Relaxed structures: Ga2AlP2Sb

Films of Ga2AlP2Sb were cut with (010) or (100) faces. Each has the bulk's composition, and bare surfaces. Indices refer to the conventional cell of the ordered crystal (Imm2). The in-plane lattice was held at the bulk's, and all atoms relaxed.

Ga2AlP2Sb (Imm2), relaxed in HSE06:
{"group": "Imm2", "cell": {"a": 4.022, "b": 12.062, "c": 5.692}, "sites": [["Al", "2a", 0, 0, 0.0372], ["Ga", "4d", 0, 0.3206, 0.9827], ["P", "4d", 0, 0.1696, 0.2502], ["Sb", "2b", 0, 0.5, 0.247]]}

Ga2AlP2Sb (Imm2), relaxed in r2SCAN:
{"group": "Imm2", "cell": {"a": 4.019, "b": 12.055, "c": 5.686}, "sites": [["Al", "2a", 0, 0, 0.9625], ["Ga", "4d", 0, 0.3204, 0.0173], ["P", "4d", 0, 0.1698, 0.7496], ["Sb", "2b", 0, 0.5, 0.7537]]}

The (010) surface of Ga2AlP2Sb (Imm2), 12.0 Å film, relaxed in HSE06:
12
Lattice="4.0219 0 0 0 5.692 0 0 0 23.3371" pbc="T T F"
P 2.011 1.511 6.441
Ga 0 0.394 6.957
Al 2.011 2.524 8.577
Sb 0 4.164 8.699
P 2.011 1.345 10.666
Ga 0 0.023 10.853
Ga 2.011 2.869 12.485
P 0 4.191 12.671
Sb 2.011 1.318 14.638
Al 0 5.37 14.76
Ga 2.011 3.241 16.38
P 0 4.357 16.896

The (010) surface of Ga2AlP2Sb (Imm2), 12.0 Å film, relaxed in PBEsol:
12
Lattice="4.0064 0 0 0 5.6677 0 0 0 23.3371" pbc="T T F"
P 2.003 1.514 6.433
Ga 0 0.406 6.983
Al 2.003 2.498 8.582
Sb 0 4.148 8.717
P 2.003 1.33 10.669
Ga 0 0.022 10.867
Ga 2.003 2.856 12.47
P 0 4.164 12.668
Sb 2.003 1.314 14.62
Al 0 5.332 14.755
Ga 2.003 3.239 16.354
P 0 4.348 16.904

The (010) surface of Ga2AlP2Sb (Imm2), 12.0 Å film, relaxed in r2SCAN:
12
Lattice="4.0186 0 0 0 5.6857 0 0 0 23.3371" pbc="T T F"
P 2.009 1.51 6.443
Ga 0 0.398 6.955
Al 2.009 2.519 8.582
Sb 0 4.163 8.697
P 2.009 1.34 10.671
Ga 0 0.02 10.854
Ga 2.009 2.863 12.483
P 0 4.183 12.666
Sb 2.009 1.32 14.64
Al 0 5.362 14.755
Ga 2.009 3.24 16.382
P 0 4.353 16.894

The (100) surface of Ga2AlP2Sb (Imm2), 8.0 Å film, relaxed in HSE06:
24
Lattice="12.0621 0 0 0 5.692 0 0 0 19.0098" pbc="T T F"
Sb 0 1.448 6.028
P 4.005 1.4 6.38
P 8.057 1.4 6.38
Al 6.031 2.4 6.936
Ga 2.143 2.655 6.986
Ga 9.919 2.655 6.986
Al 0 5.652 8.274
Ga 3.893 0.233 8.439
Ga 8.169 0.233 8.439
P 2.036 4.415 8.54
P 10.026 4.415 8.54
Sb 6.031 4.399 8.581
Sb 0 1.553 10.429
P 3.995 1.569 10.47
P 8.067 1.569 10.47
Ga 2.138 3.079 10.571
Ga 9.924 3.079 10.571
Al 6.031 2.806 10.736
Ga 3.888 5.501 12.024
Ga 8.174 5.501 12.024
Al 0 5.246 12.074
P 2.026 4.246 12.63
P 10.036 4.246 12.63
Sb 6.031 4.294 12.982

The (100) surface of Ga2AlP2Sb (Imm2), 8.0 Å film, relaxed in PBEsol:
24
Lattice="12.0232 0 0 0 5.6677 0 0 0 19.0098" pbc="T T F"
Sb 0 1.446 6.038
P 3.982 1.381 6.373
P 8.042 1.381 6.373
Al 6.012 2.373 6.956
Ga 2.136 2.636 7.015
Ga 9.887 2.636 7.015
Al 0 5.634 8.284
Ga 3.872 0.244 8.44
Ga 8.151 0.244 8.44
P 2.034 4.401 8.552
Sb 6.012 4.396 8.576
P 9.99 4.401 8.552
Sb 0 1.562 10.434
P 3.978 1.567 10.457
P 8.045 1.567 10.457
Ga 2.14 3.078 10.57
Ga 9.884 3.078 10.57
Al 6.012 2.8 10.726
Ga 3.875 5.469 11.994
Ga 8.148 5.469 11.994
Al 0 5.207 12.053
P 2.03 4.215 12.637
P 9.993 4.215 12.637
Sb 6.012 4.28 12.971

The (100) surface of Ga2AlP2Sb (Imm2), 8.0 Å film, relaxed in r2SCAN:
24
Lattice="12.0553 0 0 0 5.6857 0 0 0 19.0098" pbc="T T F"
Sb 0 1.452 6.032
P 3.998 1.396 6.387
P 8.057 1.396 6.387
Al 6.028 2.398 6.925
Ga 2.142 2.653 6.986
Ga 9.913 2.653 6.986
Al 0 5.643 8.281
Ga 3.889 0.233 8.443
Ga 8.166 0.233 8.443
P 2.038 4.409 8.538
P 10.017 4.409 8.538
Sb 6.028 4.396 8.57
Sb 0 1.553 10.44
P 3.99 1.566 10.472
P 8.066 1.566 10.472
Ga 2.138 3.075 10.566
Ga 9.917 3.075 10.566
Al 6.028 2.801 10.729
Ga 3.885 5.496 12.024
Ga 8.17 5.496 12.024
Al 0 5.241 12.085
P 2.029 4.239 12.623
P 10.026 4.239 12.623
Sb 6.028 4.294 12.978
